Tetragonal CaLaCd from first principles

CaLaCd was derived from CaLaZn (I4mm) by replacing Zn by Cd.

VASP relaxed the cell in PBEsol, with PBE PAW potentials (Ca_sv, Cd, La), a 450 eV cutoff, Gaussian smearing of 0.1 eV. That geometry also served for the hybrid HSE06 (VASP). A copy was also relaxed with the machine-learned potential SevenNet-l3i5 and r2SCAN (VASP).

Computing times, on virtual CPUs of a shared Intel Xeon server
Method | k-points | One run
PBEsol (VASP) | 11×11×11 | 82 s on 1 CPU
r2SCAN (VASP) | 11×11×11 | 2.2 min on 4 CPUs
rMS-RPBEl (VASP) | 11×11×11 | 3 min on 4 CPUs
HSE06 (VASP) | 10×10×10 | 11 min on 16 CPUs
SevenNet-l3i5 | n/a | under 1 s on 1 CPU
One run is the wall time to compute the 3-atom cell from scratch, at fixed geometry with those k-points, plus any analysis of its bands, orbitals and charges, which differs between methods. HSE06 (VASP) takes its exact exchange from every second k-point along each axis.

The Fermi velocity is from interpolated bands, which at times puts it 10 to 20% too low. HSE06 tends to make a metal's bands too wide and its moments too large, so a GGA is often nearer to measurement. The density of states is a broadened average over interpolated bands, and can be 20% or more from the value at the Fermi level itself.

The crystal is tetragonal (I4mm). Its primitive cell in POSCAR format:
CaLaCd
1.0
3.6728 0 0
0 0 -3.6728
-1.8364 6.9654 1.8364
Ca Cd La
1 1 1
Direct
0.006 0.006 0.012
0.3668 0.3668 0.7337
0.7198 0.7198 0.4396

At 0 K, PBEsol finds no imaginary vibration at the zone centre.

Property | PBEsol | HSE06 | SevenNet-l3i5 | r2SCAN
Formation energy (eV/atom) | −0.189 | n/a | −0.248 | n/a
Volume per atom (Å³) | 31.32 | n/a | 32.93 | 33.28
Bulk modulus (GPa) | 30 | n/a | 31 | n/a
Density of states at E_F (states/eV per atom) | 0.95 | 0.73 | n/a | 0.96
Shear modulus (GPa) | 17 | n/a | 13 | n/a
Debye temperature from elasticity (K) | 188 | n/a | 168 | n/a
Highest phonon at Γ (cm⁻¹) | 141 | n/a | 136 | n/a
Mean Fermi velocity (10⁵ m/s) | 3.0 | 4.1 | n/a | 3.0

It has no band gap in PBEsol. It has none in HSE06 either.